Tetragonal MnFe4Pt15 from first principles

MnFe4Pt15 was built from MnFe4Ni15 (P4/mmm) by replacing Ni by Pt.

How was it computed?
VASP relaxed the cell in r2SCAN, with PBE PAW potentials (Mn_pv, Fe, Pt), a 500 eV cutoff, Gaussian smearing of 0.1 eV. A copy was also relaxed with PBEsol (VASP) and the machine-learned potential PET-OMat-S.

Computing times, on virtual CPUs of a shared Intel Xeon server
Method | k-points | One run
r2SCAN (VASP) | 9×9×2 | not given
PBEsol (VASP) | 9×9×2 | not given
PET-OMat-S | n/a | under 1 s on 1 CPU
PBEsol+DMFT (w2dynamics) | 10×10×2 | 28 min on 16 CPUs
One run is the wall time to compute the 20-atom cell from scratch, at fixed geometry with those k-points, plus any analysis of its bands, orbitals and charges, which differs between methods. DMFT's k-points and times are for primitive cells, which can have fewer atoms, and one run covers its bands and all the iterations of its loop.

r2SCAN tends to overstate a metal's moments. The formation energy's elemental references include antiferromagnetic fcc Mn. The spins were started parallel, and another order may lie lower.

Where are the atoms?
The crystal is tetragonal (P4/mmm). Its primitive cell in POSCAR format:
MnFe4Pt15
1.0
3.8927 0 0
0 3.8927 0
0 0 19.5115
Mn Fe Pt
1 4 15
Direct
0 0 0
0 0 0.2
0 0 0.8
0 0 0.4002
0 0 0.5998
0.5 0.5 0
0 0.5 0.5
0.5 0 0.5
0.5 0.5 0.2014
0.5 0.5 0.7986
0.5 0.5 0.4003
0.5 0.5 0.5997
0 0.5 0.1021
0 0.5 0.8979
0.5 0 0.1021
0.5 0 0.8979
0 0.5 0.3008
0 0.5 0.6992
0.5 0 0.3008
0.5 0 0.6992

What does the calculation predict?
Formation energy (eV/atom): r2SCAN gives −0.339, PBEsol gives −0.206, PET-OMat-S gives −0.245
Spin moment per atom (μB): r2SCAN gives 1.19, PBEsol gives 1.06
Volume per atom (Å³): r2SCAN gives 14.78, PBEsol gives 14.38, PET-OMat-S gives 14.95
Bulk modulus (GPa): PET-OMat-S gives 201

It has no band gap in r2SCAN, and the states at the Fermi level are mainly Pt d and Fe d. Dynamical mean-field theory (PBEsol+DMFT in w2dynamics; U = 6.6 eV and J = 0.82 eV on Fe d; U = 6 eV and J = 0.76 eV on Mn d) describes the paramagnet at 600 K. Such results depend on U and J. The paramagnet is a bad metal, in which d electrons of Mn and Fe scatter too strongly to form quasiparticles, so it has no mass enhancement. It has unscreened d moments of up to 4.0 μB.

What is known of its stability?
At 0 K, PET-OMat-S finds no imaginary vibration in a supercell of 80 atoms.